Relaxed structures: CdSnP2

In CdSnP2, one Sn atom in 8 was replaced by Co, Te or Au. All runs used one cell of 32 atoms, in which the atoms and the lattice relaxed.

CdSnP2 (I-42d), relaxed in r2SCAN+rVV10:
{"group": "I-42d", "cell": {"a": 5.914, "c": 11.538}, "sites": [["Cd", "4a", 0, 0, 0], ["P", "8d", 0.2428, 0.75, 0.625], ["Sn", "4b", 0, 0, 0.5]]}

Co substituting for Sn in CdSnP2 (I-42d), 1 in 8, spin-polarized, relaxed in r2SCAN:
{"group": "I-4", "cell": {"a": 8.344, "c": 22.736}, "sites": [["Cd", "4e", 0, 0, 0.2532], ["Cd", "4f", 0, 0.5, 0.0045], ["Cd", "8g", 0.2423, 0.2534, 0.628], ["Co", "2d", 0, 0.5, 0.75], ["P", "8g", 0.0026, 0.2503, 0.9382], ["P", "8g", 0.0029, 0.7201, 0.6968], ["P", "8g", 0.0029, 0.7487, 0.188], ["P", "8g", 0.0047, 0.2417, 0.4337], ["Sn", "2a", 0, 0, 0], ["Sn", "2b", 0, 0, 0.5], ["Sn", "2c", 0, 0.5, 0.25], ["Sn", "8g", 0.2422, 0.7438, 0.6287]]}

Co substituting for Sn in CdSnP2 (I-42d), 1 in 8, spin-polarized, relaxed in PBEsol:
{"group": "I-4", "cell": {"a": 8.275, "c": 22.628}, "sites": [["Cd", "4e", 0, 0, 0.2541], ["Cd", "4f", 0, 0.5, 0.0048], ["Cd", "8g", 0.2424, 0.2532, 0.628], ["Co", "2d", 0, 0.5, 0.75], ["P", "8g", 0.0004, 0.2527, 0.9382], ["P", "8g", 0.0004, 0.2835, 0.6977], ["P", "8g", 0.0016, 0.7513, 0.1882], ["P", "8g", 0.0034, 0.2432, 0.4333], ["Sn", "2a", 0, 0, 0], ["Sn", "2b", 0, 0, 0.5], ["Sn", "2c", 0, 0.5, 0.25], ["Sn", "8g", 0.2405, 0.7428, 0.6291]]}

Co substituting for Sn in CdSnP2 (I-42d), 1 in 8, spin-polarized, relaxed in r2SCAN+rVV10:
{"group": "I-4", "cell": {"a": 8.313, "c": 22.631}, "sites": [["Cd", "4e", 0, 0, 0.2535], ["Cd", "4f", 0, 0.5, 0.0048], ["Cd", "8g", 0.2421, 0.2534, 0.628], ["Co", "2d", 0, 0.5, 0.75], ["P", "8g", 0.0022, 0.2508, 0.9383], ["P", "8g", 0.0025, 0.7199, 0.6969], ["P", "8g", 0.0026, 0.7492, 0.188], ["P", "8g", 0.0046, 0.2418, 0.4336], ["Sn", "2a", 0, 0, 0], ["Sn", "2b", 0, 0, 0.5], ["Sn", "2c", 0, 0.5, 0.25], ["Sn", "8g", 0.242, 0.7434, 0.6287]]}

Te substituting for Sn in CdSnP2 (I-42d), 1 in 8, relaxed in r2SCAN:
{"group": "I-4", "cell": {"a": 8.419, "c": 23.383}, "sites": [["Cd", "4e", 0, 0, 0.2487], ["Cd", "4f", 0, 0.5, 0.5034], ["Cd", "8g", 0.2464, 0.2513, 0.1236], ["P", "8g", 0.0017, 0.2498, 0.44], ["P", "8g", 0.0041, 0.76, 0.6832], ["P", "8g", 0.0046, 0.745, 0.1873], ["P", "8g", 0.0058, 0.2436, 0.9366], ["Sn", "2a", 0, 0, 0], ["Sn", "2b", 0, 0, 0.5], ["Sn", "2c", 0, 0.5, 0.25], ["Sn", "8g", 0.2443, 0.2523, 0.3765], ["Te", "2d", 0, 0.5, 0.75]]}

Te substituting for Sn in CdSnP2 (I-42d), 1 in 8, relaxed in PBEsol:
{"group": "I-4", "cell": {"a": 8.355, "c": 23.283}, "sites": [["Cd", "4e", 0, 0, 0.2485], ["Cd", "4f", 0, 0.5, 0.5032], ["Cd", "8g", 0.2465, 0.2512, 0.1237], ["P", "8g", 0, 0.7486, 0.4399], ["P", "8g", 0.002, 0.7613, 0.6836], ["P", "8g", 0.0029, 0.7467, 0.1873], ["P", "8g", 0.0039, 0.2456, 0.9367], ["Sn", "2a", 0, 0, 0], ["Sn", "2b", 0, 0, 0.5], ["Sn", "2c", 0, 0.5, 0.25], ["Sn", "8g", 0.2446, 0.2518, 0.3764], ["Te", "2d", 0, 0.5, 0.75]]}

Te substituting for Sn in CdSnP2 (I-42d), 1 in 8, relaxed in r2SCAN+rVV10:
{"group": "I-4", "cell": {"a": 8.384, "c": 23.285}, "sites": [["Cd", "4e", 0, 0, 0.2485], ["Cd", "4f", 0, 0.5, 0.5037], ["Cd", "8g", 0.2464, 0.2513, 0.1236], ["P", "8g", 0.0012, 0.2503, 0.4401], ["P", "8g", 0.0037, 0.7606, 0.6833], ["P", "8g", 0.0043, 0.7451, 0.1873], ["P", "8g", 0.0057, 0.2437, 0.9365], ["Sn", "2a", 0, 0, 0], ["Sn", "2b", 0, 0, 0.5], ["Sn", "2c", 0, 0.5, 0.25], ["Sn", "8g", 0.244, 0.2523, 0.3765], ["Te", "2d", 0, 0.5, 0.75]]}

Te substituting for Sn in CdSnP2 (I-42d), 1 in 8, relaxed in HSE06:
{"group": "I-4", "cell": {"a": 8.411, "c": 23.383}, "sites": [["Cd", "4e", 0, 0, 0.2489], ["Cd", "4f", 0, 0.5, 0.5034], ["Cd", "8g", 0.2465, 0.2514, 0.1237], ["P", "8g", 0.0024, 0.2491, 0.44], ["P", "8g", 0.0049, 0.7585, 0.6833], ["P", "8g", 0.0051, 0.7444, 0.1874], ["P", "8g", 0.0064, 0.2429, 0.9366], ["Sn", "2a", 0, 0, 0], ["Sn", "2b", 0, 0, 0.5], ["Sn", "2c", 0, 0.5, 0.25], ["Sn", "8g", 0.2444, 0.2524, 0.3765], ["Te", "2d", 0, 0.5, 0.75]]}

Au substituting for Sn in CdSnP2 (I-42d), 1 in 8, relaxed in r2SCAN:
{"group": "I-4", "cell": {"a": 8.374, "c": 22.993}, "sites": [["Au", "2d", 0, 0.5, 0.75], ["Cd", "4e", 0, 0, 0.2521], ["Cd", "4f", 0, 0.5, 0.0002], ["Cd", "8g", 0.247, 0.2509, 0.6262], ["P", "8g", 0.0015, 0.7385, 0.6916], ["P", "8g", 0.0031, 0.2461, 0.4368], ["P", "8g", 0.0035, 0.7475, 0.1878], ["P", "8g", 0.005, 0.2471, 0.9368], ["Sn", "2a", 0, 0, 0], ["Sn", "2b", 0, 0, 0.5], ["Sn", "2c", 0, 0.5, 0.25], ["Sn", "8g", 0.2449, 0.7506, 0.6273]]}

Au substituting for Sn in CdSnP2 (I-42d), 1 in 8, relaxed in PBEsol:
{"group": "I-4", "cell": {"a": 8.306, "c": 22.92}, "sites": [["Au", "2d", 0, 0.5, 0.75], ["Cd", "4e", 0, 0, 0.2526], ["Cd", "4f", 0, 0.5, 0.0001], ["Cd", "8g", 0.2474, 0.2501, 0.6261], ["P", "8g", 0.0011, 0.2617, 0.6917], ["P", "8g", 0.0017, 0.2482, 0.4368], ["P", "8g", 0.0019, 0.7499, 0.188], ["P", "8g", 0.0028, 0.2489, 0.9367], ["Sn", "2a", 0, 0, 0], ["Sn", "2b", 0, 0, 0.5], ["Sn", "2c", 0, 0.5, 0.25], ["Sn", "8g", 0.2441, 0.7505, 0.6274]]}

Au substituting for Sn in CdSnP2 (I-42d), 1 in 8, relaxed in r2SCAN+rVV10:
{"group": "I-4", "cell": {"a": 8.344, "c": 22.878}, "sites": [["Au", "2d", 0, 0.5, 0.75], ["Cd", "4e", 0, 0, 0.252], ["Cd", "4f", 0, 0.5, 0.0003], ["Cd", "8g", 0.2468, 0.251, 0.6262], ["P", "8g", 0.0009, 0.7389, 0.6918], ["P", "8g", 0.0029, 0.2463, 0.4367], ["P", "8g", 0.0031, 0.7478, 0.1878], ["P", "8g", 0.0048, 0.2475, 0.9368], ["Sn", "2a", 0, 0, 0], ["Sn", "2b", 0, 0, 0.5], ["Sn", "2c", 0, 0.5, 0.25], ["Sn", "8g", 0.2446, 0.7506, 0.6274]]}

Au substituting for Sn in CdSnP2 (I-42d), 1 in 8, relaxed in HSE06:
{"group": "I-4", "cell": {"a": 8.388, "c": 22.914}, "sites": [["Au", "2d", 0, 0.5, 0.75], ["Cd", "4e", 0, 0, 0.2515], ["Cd", "4f", 0, 0.5, 0.0005], ["Cd", "8g", 0.2468, 0.2513, 0.6261], ["P", "8g", 0.0026, 0.7391, 0.6915], ["P", "8g", 0.0037, 0.245, 0.4367], ["P", "8g", 0.0039, 0.7465, 0.1877], ["P", "8g", 0.0059, 0.2468, 0.937], ["Sn", "2a", 0, 0, 0], ["Sn", "2b", 0, 0, 0.5], ["Sn", "2c", 0, 0.5, 0.25], ["Sn", "8g", 0.2452, 0.7507, 0.6273]]}
